Relaxed structures: BaV2O6

In BaV2O6, a fraction x of the Ba atoms was replaced by Pb. Every composition used one cell of 27 atoms with 3 of these sites, and the atoms and the lattice relaxed.

BaV2O6 (C222), relaxed in N12 (VASP):
{"group": "C222", "cell": {"a": 8.445, "b": 12.691, "c": 7.915}, "sites": [["Ba", "2a", 0, 0, 0], ["Ba", "4h", 0, 0.1646, 0.5], ["O", "4j", 0, 0.5, 0.2475], ["O", "8l", 0.0949, 0.2238, 0.8155], ["O", "8l", 0.1664, 0.0018, 0.2974], ["O", "8l", 0.1673, 0.3386, 0.4094], ["O", "8l", 0.2221, 0.3658, 0.0597], ["V", "4k", 0.25, 0.25, 0.9331], ["V", "8l", 0.1748, 0.4254, 0.2578]]}

BaV2O6 (C222), relaxed in HISS (our DFT code):
{"group": "C222", "cell": {"a": 8.433, "b": 12.649, "c": 7.924}, "sites": [["Ba", "2a", 0, 0, 0], ["Ba", "4h", 0, 0.164, 0.5], ["O", "4j", 0, 0.5, 0.246], ["O", "8l", 0.097, 0.2249, 0.8188], ["O", "8l", 0.1667, 0.3401, 0.4071], ["O", "8l", 0.1688, 0.0019, 0.298], ["O", "8l", 0.2232, 0.3656, 0.0619], ["V", "4k", 0.25, 0.25, 0.9345], ["V", "8l", 0.1749, 0.4258, 0.2583]]}

Ba2PbV6O18 (C222), relaxed in PBEsol (our DFT code):
{"group": "C222", "cell": {"a": 8.313, "b": 12.562, "c": 7.841}, "sites": [["Ba", "4h", 0, 0.1702, 0.5], ["O", "4j", 0, 0.5, 0.2274], ["O", "8l", 0.0889, 0.2435, 0.8087], ["O", "8l", 0.163, 0.013, 0.7078], ["O", "8l", 0.1774, 0.3456, 0.4062], ["O", "8l", 0.2491, 0.3709, 0.0546], ["Pb", "2a", 0, 0, 0], ["V", "4k", 0.25, 0.25, 0.9283], ["V", "8l", 0.1839, 0.4319, 0.2498]]}

Ba2PbV6O18 (C222), relaxed in r2SCAN (our DFT code):
{"group": "C222", "cell": {"a": 8.362, "b": 12.591, "c": 7.882}, "sites": [["Ba", "4h", 0, 0.1699, 0.5], ["O", "4j", 0, 0.5, 0.2239], ["O", "8l", 0.0897, 0.2432, 0.8112], ["O", "8l", 0.1649, 0.0128, 0.7086], ["O", "8l", 0.1753, 0.3468, 0.406], ["O", "8l", 0.2488, 0.3703, 0.0564], ["Pb", "2a", 0, 0, 0], ["V", "4k", 0.25, 0.25, 0.9295], ["V", "8l", 0.1828, 0.4321, 0.2498]]}

Ba2PbV6O18 (C222), relaxed in N12 (VASP):
{"group": "C222", "cell": {"a": 8.324, "b": 12.606, "c": 7.877}, "sites": [["Ba", "4h", 0, 0.1713, 0.5], ["O", "4j", 0, 0.5, 0.2288], ["O", "8l", 0.0902, 0.2412, 0.81], ["O", "8l", 0.1637, 0.0113, 0.7095], ["O", "8l", 0.1769, 0.3454, 0.4044], ["O", "8l", 0.2466, 0.3699, 0.0555], ["Pb", "2a", 0, 0, 0], ["V", "4k", 0.25, 0.25, 0.9293], ["V", "8l", 0.183, 0.4314, 0.2492]]}

Ba2PbV6O18 (C222), relaxed in HISS (our DFT code):
{"group": "C222", "cell": {"a": 8.327, "b": 12.578, "c": 7.879}, "sites": [["Ba", "4h", 0, 0.1696, 0.5], ["O", "4j", 0, 0.5, 0.2278], ["O", "8l", 0.0926, 0.2401, 0.8127], ["O", "8l", 0.1664, 0.0093, 0.7101], ["O", "8l", 0.1746, 0.3463, 0.4016], ["O", "8l", 0.2444, 0.3693, 0.0566], ["Pb", "2a", 0, 0, 0], ["V", "4k", 0.25, 0.25, 0.9296], ["V", "8l", 0.1816, 0.4311, 0.2493]]}

BaPb2V6O18 (C2), relaxed in PBEsol (our DFT code):
{"group": "C2", "cell": {"a": 8.26, "b": 12.535, "c": 7.786, "beta": 90.27}, "sites": [["Ba", "2b", 0, 0.1667, 0.5], ["O", "4c", 0.0053, 0.4889, 0.7721], ["O", "4c", 0.0806, 0.2421, 0.817], ["O", "4c", 0.0949, 0.7549, 0.2095], ["O", "4c", 0.1584, 0.9958, 0.2894], ["O", "4c", 0.1647, 0.6525, 0.5844], ["O", "4c", 0.1722, 0.0223, 0.7137], ["O", "4c", 0.1923, 0.344, 0.4069], ["O", "4c", 0.2336, 0.6343, 0.9434], ["O", "4c", 0.2397, 0.8728, 0.95], ["Pb", "2a", 0, 0.0117, 0], ["Pb", "2b", 0, 0.8045, 0.5], ["V", "4c", 0.1784, 0.5686, 0.7478], ["V", "4c", 0.1885, 0.4305, 0.2483], ["V", "4c", 0.2486, 0.7517, 0.0761]]}

BaPb2V6O18 (C2), relaxed in r2SCAN (our DFT code):
{"group": "C2", "cell": {"a": 8.314, "b": 12.555, "c": 7.817, "beta": 90.3}, "sites": [["Ba", "2b", 0, 0.1665, 0.5], ["O", "4c", 0.005, 0.4891, 0.7751], ["O", "4c", 0.0809, 0.2414, 0.8197], ["O", "4c", 0.0967, 0.7555, 0.2091], ["O", "4c", 0.1613, 0.9964, 0.2885], ["O", "4c", 0.162, 0.6522, 0.5853], ["O", "4c", 0.1736, 0.0215, 0.7141], ["O", "4c", 0.1899, 0.3449, 0.4068], ["O", "4c", 0.232, 0.6348, 0.9427], ["O", "4c", 0.2403, 0.8721, 0.9485], ["Pb", "2a", 0, 0.0113, 0], ["Pb", "2b", 0, 0.8041, 0.5], ["V", "4c", 0.1768, 0.5688, 0.7481], ["V", "4c", 0.1874, 0.4305, 0.2485], ["V", "4c", 0.2487, 0.7517, 0.0758]]}

BaPb2V6O18 (C2), relaxed in N12 (VASP):
{"group": "C2", "cell": {"a": 8.288, "b": 12.622, "c": 7.821, "beta": 90.42}, "sites": [["Ba", "2b", 0, 0.1668, 0.5], ["O", "4c", 0.0025, 0.4904, 0.7723], ["O", "4c", 0.084, 0.2406, 0.8169], ["O", "4c", 0.0951, 0.7579, 0.208], ["O", "4c", 0.1622, 0.9977, 0.2833], ["O", "4c", 0.1632, 0.6522, 0.5881], ["O", "4c", 0.1708, 0.0196, 0.7139], ["O", "4c", 0.1913, 0.3438, 0.4039], ["O", "4c", 0.2288, 0.636, 0.9443], ["O", "4c", 0.2415, 0.872, 0.949], ["Pb", "2a", 0, 0.009, 0], ["Pb", "2b", 0, 0.8004, 0.5], ["V", "4c", 0.1751, 0.5694, 0.7512], ["V", "4c", 0.1887, 0.4301, 0.2477], ["V", "4c", 0.2472, 0.7522, 0.0755]]}

PbV2O6 (C222), relaxed in HSE06 (our DFT code):
{"group": "C222", "cell": {"a": 8.306, "b": 12.727, "c": 7.773}, "sites": [["O", "4j", 0, 0.5, 0.2217], ["O", "8l", 0.09, 0.2441, 0.8032], ["O", "8l", 0.1722, 0.0107, 0.7182], ["O", "8l", 0.1729, 0.3472, 0.4124], ["O", "8l", 0.246, 0.3658, 0.0552], ["Pb", "2a", 0, 0, 0], ["Pb", "4h", 0, 0.2048, 0.5], ["V", "4k", 0.25, 0.25, 0.9234], ["V", "8l", 0.1808, 0.4299, 0.2489]]}

PbV2O6 (C222), relaxed in PBEsol (our DFT code):
{"group": "C222", "cell": {"a": 8.214, "b": 12.523, "c": 7.685}, "sites": [["O", "4j", 0, 0.5, 0.2247], ["O", "8l", 0.0854, 0.2483, 0.8], ["O", "8l", 0.1672, 0.0166, 0.7124], ["O", "8l", 0.1789, 0.3467, 0.4203], ["O", "8l", 0.2471, 0.132, 0.0557], ["Pb", "2a", 0, 0, 0], ["Pb", "4h", 0, 0.1975, 0.5], ["V", "4k", 0.25, 0.25, 0.922], ["V", "8l", 0.1848, 0.4313, 0.2533]]}

PbV2O6 (C222), relaxed in r2SCAN (our DFT code):
{"group": "C222", "cell": {"a": 8.275, "b": 12.52, "c": 7.702}, "sites": [["O", "4j", 0, 0.5, 0.222], ["O", "8l", 0.0865, 0.2473, 0.8011], ["O", "8l", 0.1694, 0.0157, 0.7116], ["O", "8l", 0.1754, 0.3467, 0.4197], ["O", "8l", 0.2483, 0.1324, 0.0565], ["Pb", "2a", 0, 0, 0], ["Pb", "4h", 0, 0.1968, 0.5], ["V", "4k", 0.25, 0.25, 0.922], ["V", "8l", 0.1833, 0.4311, 0.2536]]}

PbV2O6 (C222), relaxed in N12 (VASP):
{"group": "C222", "cell": {"a": 8.247, "b": 12.626, "c": 7.745}, "sites": [["O", "4j", 0, 0.5, 0.2226], ["O", "8l", 0.0873, 0.2469, 0.8004], ["O", "8l", 0.1689, 0.0149, 0.7183], ["O", "8l", 0.1777, 0.3475, 0.4147], ["O", "8l", 0.2495, 0.1334, 0.0548], ["Pb", "2a", 0, 0, 0], ["Pb", "4h", 0, 0.2037, 0.5], ["V", "4k", 0.25, 0.25, 0.922], ["V", "8l", 0.1836, 0.431, 0.249]]}

PbV2O6 (C222), relaxed in HISS (our DFT code):
{"group": "C222", "cell": {"a": 8.267, "b": 12.593, "c": 7.727}, "sites": [["O", "4j", 0, 0.5, 0.2216], ["O", "8l", 0.0902, 0.2448, 0.8029], ["O", "8l", 0.1722, 0.3467, 0.4127], ["O", "8l", 0.1728, 0.0111, 0.7163], ["O", "8l", 0.2477, 0.3662, 0.0556], ["Pb", "2a", 0, 0, 0], ["Pb", "4h", 0, 0.2031, 0.5], ["V", "4k", 0.25, 0.25, 0.9226], ["V", "8l", 0.1811, 0.43, 0.2501]]}
